Ba2LiIn7 (P-4m2)

This crystal was built from Ba2AgIn7 (P-4m2) by replacing Ag by Li.

The geometry is from r2SCAN (VASP, 520 eV cutoff) under symmetry constraints. Values from PBEsol (VASP) and the machine-learned potential PET-OMAD-S follow a separate relaxation.

Computing times, on virtual CPUs of a shared Intel Xeon server
Method | k-points | One run
r2SCAN (VASP) | 7×7×3 | not given
r2SCAN (GPAW) | 7×7×3 | 9.3 min on 8 CPUs
PBEsol (VASP) | 7×7×3 | not given
MS0 (VASP) | 7×7×3 | not given
PET-OMAD-S | n/a | under 1 s on 1 CPU
One run is the wall time to compute the 10-atom cell from scratch, at fixed geometry with those k-points, plus any analysis of its bands, orbitals and charges, which differs between methods.

In a related crystal, the density of states at E_F still moved on a denser k-mesh. The density of states is a broadened average over interpolated bands, and can be 20% or more from the value at the Fermi level itself.

data_Ba2LiIn7
_symmetry_space_group_name_H-M 'P-4m2'
_symmetry_Int_Tables_number 115
_cell_length_a 4.882
_cell_length_b 4.882
_cell_length_c 12.374
_cell_angle_alpha 90
_cell_angle_beta 90
_cell_angle_gamma 90
loop_
_atom_site_label
_atom_site_fract_x
_atom_site_fract_y
_atom_site_fract_z
Li1 0 0 0
In1 0.5 0.5 0
In2 0.5 0.5 0.5
In3 0 0 0.5
In4 0.5 0 0.361
In5 0.5 0 0.1295
Ba1 0 0.5 0.252

Property | Method and value
Formation energy (eV/atom) | r2SCAN gives −0.518, PBEsol gives −0.413, PET-OMAD-S gives −0.401
Volume per atom (Å³) | r2SCAN gives 29.49, PBEsol gives 28.44, PET-OMAD-S gives 28.49
Density of states at E_F (states/eV per atom) | r2SCAN gives 0.35, PBEsol gives 0.36

It has no band gap in r2SCAN, and the states at the Fermi level are mainly In p.

At 0 K, PET-OMAD-S finds a vibration that is very soft or unstable.